Relaxed structures: LaRu2Si2

The amount of Sb in LaRu2Si2 was varied, by putting it in place of one Si atom in cells of 25 and 10 atoms. In each cell the atoms and the lattice relaxed.

Sb substituting for Si in LaRu2Si2 (I4/mmm), 10% Sb, relaxed in PBEsol (Quantum ESPRESSO):
{"group": "I4", "cell": {"a": 9.434, "c": 9.98}, "sites": [["La", "2a", 0, 0, 0.6009], ["La", "8c", 0.1013, 0.6937, 0.0986], ["Ru", "4b", 0, 0.5, 0.3517], ["Ru", "8c", 0.1007, 0.2014, 0.8484], ["Ru", "8c", 0.1022, 0.2048, 0.3567], ["Sb", "2a", 0, 0, 0.2195], ["Si", "2a", 0, 0, 0.9453], ["Si", "8c", 0.1003, 0.6988, 0.7396], ["Si", "8c", 0.1009, 0.699, 0.4644]]}

Sb substituting for Si in LaRu2Si2 (I4/mmm), 25% Sb, relaxed in PBEsol (Quantum ESPRESSO):
10
Lattice="-2.1256 -2.1256 -5.0639 2.1256 2.1256 -5.0639 4.2613 -4.2613 0" pbc="T T T"
Sb 2.131 -2.131 -8.876
Ru 2.155 -4.318 -7.533
Ru 4.318 -2.155 -7.533
Ru -0.056 -2.106 -7.533
Ru 2.106 0.056 -7.533
Si 0 0 -6.396
La 2.131 -2.131 -5.112
Si 0 0 -3.641
Si 2.131 -2.131 -1.525
La 0 0 -0.018

Sb substituting for Si in LaRu2Si2 (I4/mmm), 25% Sb, relaxed in LAK (VASP):
10
Lattice="-2.1651 -2.1651 -5.1681 2.1651 2.1651 -5.1681 4.3398 -4.3398 0" pbc="T T T"
Sb 2.17 -2.17 -9.039
Ru 2.188 -4.394 -7.689
Ru -0.054 -2.152 -7.689
Ru 4.394 -2.188 -7.689
Ru 2.152 0.054 -7.689
Si 0 0 -6.58
La 2.17 -2.17 -5.218
Si 0 0 -3.662
Si 2.17 -2.17 -1.573
La 0 0 -0.021
